Relaxed structures: NbS2

In NbS2, every S atom was replaced by O, Se or Te. Each began in the structure of NbS2, and the atoms and the lattice relaxed within its symmetry.

NbO2 (P-3m1), unstable to distortion according to a learned potential, relaxed in PBE+D3(BJ) (our DFT code):
{"group": "P-3m1", "cell": {"a": 3.047, "c": 4.693}, "sites": [["Nb", "1a", 0, 0, 0], ["O", "2d", "1/3", "2/3", 0.2338]]}

NbO2 (P-3m1), unstable to distortion according to a learned potential, relaxed in rev-vdW-DF2 (CP2K):
{"group": "P-3m1", "cell": {"a": 3.07, "c": 4.694}, "sites": [["Nb", "1a", 0, 0, 0], ["O", "2d", "1/3", "2/3", 0.2332]]}

NbSe2 (P-3m1), relaxed in PBE+D3(BJ) (our DFT code):
{"group": "P-3m1", "cell": {"a": 3.427, "c": 6.106}, "sites": [["Nb", "1a", 0, 0, 0], ["Se", "2d", "1/3", "2/3", 0.2754]]}

NbSe2 (P-3m1), relaxed in rev-vdW-DF2 (CP2K):
{"group": "P-3m1", "cell": {"a": 3.476, "c": 6.288}, "sites": [["Nb", "1a", 0, 0, 0], ["Se", "2d", "1/3", "2/3", 0.2681]]}

NbTe2 (P-3m1), relaxed in PBE+D3(BJ) (our DFT code):
{"group": "P-3m1", "cell": {"a": 3.636, "c": 6.588}, "sites": [["Nb", "1a", 0, 0, 0], ["Te", "2d", "1/3", "2/3", 0.2788]]}

NbTe2 (P-3m1), relaxed in rev-vdW-DF2 (CP2K):
{"group": "P-3m1", "cell": {"a": 3.709, "c": 6.896}, "sites": [["Nb", "1a", 0, 0, 0], ["Te", "2d", "1/3", "2/3", 0.2673]]}

NbSe2 (P-3m1), held on the lattice of NbS2, relaxed in PBE+D3(BJ) (our DFT code):
{"group": "P-3m1", "cell": {"a": 3.321, "c": 5.731}, "sites": [["Nb", "1a", 0, 0, 0], ["Se", "2d", "1/3", "2/3", 0.2948]]}

NbSe2 (P-3m1), held on the lattice of NbS2, relaxed in rev-vdW-DF2 (CP2K):
{"group": "P-3m1", "cell": {"a": 3.358, "c": 5.877}, "sites": [["Nb", "1a", 0, 0, 0], ["Se", "2d", "1/3", "2/3", 0.2897]]}
